Triclinic Ba3Ca5Cd2 from first principles

Ba3Ca5Cd2 was built from Ca4Mg (C2/m) by replacing Mg by Cd, then replacing 37.5% of the Ca by Ba in an ordered pattern.

How was it computed?
The DFT code relaxed the cell in r2SCAN, with the DFT code's soft PAW datasets, plane waves to 500 eV, Gaussian smearing of 0.1 eV. A copy was also relaxed with the hybrid HISS and PBEsol.

Computing times, on virtual CPUs of a shared AMD EPYC server
Method | k-points | One run
r2SCAN | 5×5×4 | 2.4 min on 2 CPUs
PBEsol | 5×5×4 | 2.2 min on 1 CPU
r2SCAN+D3(BJ) | 5×5×4 | 2.3 min on 1 CPU
HISS | 5×5×4 | 1.7 min on 8 CPUs
One run is the wall time to compute the 10-atom cell from scratch, at fixed geometry with those k-points, plus any analysis of its bands, orbitals and charges, which differs between methods.

HISS tends to make a metal's bands too wide and its moments too large, so a GGA is often nearer to measurement. HISS is a doubly range-separated hybrid on PBE, with exact exchange only at middle range. The density of states is a broadened average over interpolated bands, and can be 20% or more from the value at the Fermi level itself.

What does the calculation predict?
Property | Method and value
Formation energy (eV/atom) | r2SCAN gives −0.114, PBEsol gives −0.109
Volume per atom (Å³) | r2SCAN gives 42.90, HISS gives 44.79, PBEsol gives 39.87
Bulk modulus (GPa) | PBEsol gives 16
Density of states within 0.4 eV of E_F (states/eV per atom) | r2SCAN gives 1.08, HISS gives 0.92, PBEsol gives 1.17

It has no band gap in r2SCAN. It has none in HISS either.

What is known of its stability?
At 0 K, r2SCAN finds no imaginary vibration at the zone centre. Its r2SCAN energy of mixing from Ca4Cd and Ba4Cd in the I4/m structure is +33 meV/atom.

Where are the atoms?
data_Ba3Ca5Cd2
_symmetry_space_group_name_H-M 'P1'
_symmetry_Int_Tables_number 1
_cell_length_a 7.396
_cell_length_b 7.743
_cell_length_c 8.087
_cell_angle_alpha 74.54
_cell_angle_beta 74.43
_cell_angle_gamma 89.62
loop_
_atom_site_label
_atom_site_fract_x
_atom_site_fract_y
_atom_site_fract_z
Cd1 0.9988 0.9954 0.9949
Cd2 0.9778 0.0083 0.5107
Ba1 0.3321 0.821 0.7088
Ca1 0.3111 0.8383 0.2152
Ca2 0.6873 0.1766 0.2779
Ca3 0.6848 0.1756 0.7919
Ca4 0.7968 0.6622 0.889
Ba2 0.7822 0.6493 0.3907
Ba3 0.2211 0.3451 0.1092
Ca5 0.208 0.3281 0.6117